Relaxed structures: VSCl

In VSCl, every V atom was replaced by Ti, Fe or Co. Each began in the structure of VSCl, and the atoms and the lattice relaxed within its symmetry.

VSCl (C2/m), relaxed in rev-vdW-DF2 (VASP):
{"group": "C2/m", "cell": {"a": 11.915, "b": 3.226, "c": 5.707, "beta": 96.74}, "sites": [["Cl", "4i", 0.1411, 0, 0.8893], ["S", "4i", 0.1171, 0.5, 0.3818], ["V", "4i", 0.2442, 0, 0.3071]]}

VSCl (C2/m), relaxed in r2SCAN+rVV10 (VASP):
{"group": "C2/m", "cell": {"a": 11.932, "b": 3.247, "c": 5.722, "beta": 96.63}, "sites": [["Cl", "4i", 0.1421, 0, 0.8876], ["S", "4i", 0.1187, 0.5, 0.3798], ["V", "4i", 0.2444, 0, 0.3085]]}

TiSCl (C2/m), relaxed in r2SCAN+rVV10 (VASP):
{"group": "C2/m", "cell": {"a": 11.96, "b": 3.394, "c": 6.052, "beta": 98.59}, "sites": [["Cl", "4i", 0.1367, 0, 0.8857], ["S", "4i", 0.1231, 0.5, 0.3766], ["Ti", "4i", 0.2457, 0, 0.2892]]}

FeSCl (C2/m), spin-polarized, relaxed in rev-vdW-DF2 (VASP):
{"group": "C2/m", "cell": {"a": 11.4, "b": 3.271, "c": 5.672, "beta": 98.58}, "sites": [["Cl", "4i", 0.1363, 0, 0.8824], ["Fe", "4i", 0.2451, 0, 0.2862], ["S", "4i", 0.1322, 0.5, 0.3813]]}

CoSCl (C2/m), relaxed in rev-vdW-DF2 (VASP):
{"group": "C2/m", "cell": {"a": 11.226, "b": 3.231, "c": 5.872, "beta": 99.91}, "sites": [["Cl", "4i", 0.1308, 0, 0.8848], ["Co", "4i", 0.2473, 0, 0.2592], ["S", "4i", 0.1478, 0.5, 0.3918]]}

CoSCl (C2/m), relaxed in r2SCAN+rVV10 (VASP):
{"group": "C2/m", "cell": {"a": 11.34, "b": 3.23, "c": 5.831, "beta": 99.67}, "sites": [["Cl", "4i", 0.1324, 0, 0.8844], ["Co", "4i", 0.2481, 0, 0.2591], ["S", "4i", 0.1478, 0.5, 0.3905]]}

CoSCl (C2/m), held on the lattice of VSCl, relaxed in rev-vdW-DF2 (VASP):
{"group": "C2/m", "cell": {"a": 11.915, "b": 3.226, "c": 5.707, "beta": 96.74}, "sites": [["Cl", "4i", 0.1352, 0, 0.8939], ["Co", "4i", 0.2477, 0, 0.2571], ["S", "4i", 0.1529, 0.5, 0.3991]]}

CoSCl (C2/m), held on the lattice of VSCl, relaxed in r2SCAN+rVV10 (VASP):
{"group": "C2/m", "cell": {"a": 11.93, "b": 3.247, "c": 5.722, "beta": 96.62}, "sites": [["Cl", "4i", 0.1372, 0, 0.8939], ["Co", "4i", 0.2484, 0, 0.2578], ["S", "4i", 0.1527, 0.5, 0.3982]]}
